Relaxed structures: LiIrGa2

In LiIrGa2, every Ga atom was replaced by Al or In. Each began in the structure of LiIrGa2, and the atoms and the lattice relaxed within its symmetry.

LiIrGa2 (Fm-3m), relaxed in BLYP (SIESTA):
{"group": "Fm-3m", "cell": {"a": 6.244}, "sites": [["Ga", "8c", 0.25, 0.25, 0.25], ["Ir", "4a", 0, 0, 0], ["Li", "4b", 0, 0, 0.5]]}

LiIrAl2 (Fm-3m), relaxed in LDA (GPAW):
{"group": "Fm-3m", "cell": {"a": 5.952}, "sites": [["Al", "8c", 0.25, 0.25, 0.25], ["Ir", "4a", 0, 0, 0], ["Li", "4b", 0, 0, 0.5]]}

LiIrAl2 (Fm-3m), relaxed in BLYP (SIESTA):
{"group": "Fm-3m", "cell": {"a": 6.139}, "sites": [["Al", "8c", 0.25, 0.25, 0.25], ["Ir", "4a", 0, 0, 0], ["Li", "4b", 0, 0, 0.5]]}

LiIrIn2 (Fm-3m), relaxed in LDA (GPAW):
{"group": "Fm-3m", "cell": {"a": 6.374}, "sites": [["In", "8c", 0.25, 0.25, 0.25], ["Ir", "4a", 0, 0, 0], ["Li", "4b", 0, 0, 0.5]]}

LiIrIn2 (Fm-3m), relaxed in BLYP (SIESTA):
{"group": "Fm-3m", "cell": {"a": 6.693}, "sites": [["In", "8c", 0.25, 0.25, 0.25], ["Ir", "4a", 0, 0, 0], ["Li", "4b", 0, 0, 0.5]]}

LiIrAl2 (Fm-3m), held on the lattice of LiIrGa2, relaxed in LDA (GPAW):
{"group": "Fm-3m", "cell": {"a": 5.973}, "sites": [["Al", "8c", 0.25, 0.25, 0.25], ["Ir", "4a", 0, 0, 0], ["Li", "4b", 0, 0, 0.5]]}

LiIrAl2 (Fm-3m), held on the lattice of LiIrGa2, relaxed in BLYP (SIESTA):
{"group": "Fm-3m", "cell": {"a": 6.243}, "sites": [["Al", "8c", 0.25, 0.25, 0.25], ["Ir", "4a", 0, 0, 0], ["Li", "4b", 0, 0, 0.5]]}
